MnFe2Pt2Pd5 (P4mm)

MnFe2Pt2Pd5 was derived from MnFe2Pt2Ni5 (P4mm; itself made from NiFe by substitution) by replacing Ni by Pd.

Method
The geometry is from PBEsol (GPAW, 650 eV cutoff) under symmetry constraints. Single-point runs followed with r2SCAN+rVV10 (VASP). Values from the machine-learned potential PET-OMat-S follow a separate relaxation.

Computing times, on virtual CPUs of a shared Intel Xeon server
Method | k-points | One run
PBEsol (GPAW) | 11×11×2 | 8.5 min on 8 CPUs
r2SCAN+rVV10 (VASP) | 11×11×2 | not given
PET-OMat-S | n/a | under 1 s on 1 CPU
One run is the wall time to compute the 10-atom cell from scratch, at fixed geometry with those k-points, plus any analysis of its bands, orbitals and charges, which differs between methods.

The formation energy's elemental references include antiferromagnetic fcc Mn. The density of states is a broadened average over interpolated bands, and can be 20% or more from the value at the Fermi level itself. The spins were started parallel, and another order may lie lower.

Structure
Tetragonal, P4mm (No. 99), with a = 2.740 Å, c = 18.781 Å
Mn 1a (0, 0, 0.7965)
Fe 1a (0, 0, 0.2006), 1a (0, 0, 0.6017)
Pd 1b (1/2, 1/2, 0.1070), 1b (1/2, 1/2, 0.2942), 1b (1/2, 1/2, 0.5088), 1b (1/2, 1/2, 0.6974), 1b (1/2, 1/2, 0.8925)
Pt 1a (0, 0, 0.9999), 1a (0, 0, 0.4014)

Properties
Formation energy (eV/atom): PBEsol gives −0.059, PET-OMat-S gives −0.115
Spin moment per atom (μB): PBEsol gives 1.17, r2SCAN+rVV10 gives 1.24
Volume per atom (Å³): PBEsol gives 14.10, PET-OMat-S gives 14.57
Density of states at E_F (states/eV per atom): PBEsol gives 1.02, r2SCAN+rVV10 gives 0.76

It has no band gap in PBEsol, and the states at the Fermi level are mainly Pd d, Pt d and Fe d.

Stability
At 0 K, PET-OMat-S finds almost no stiffness against one strain.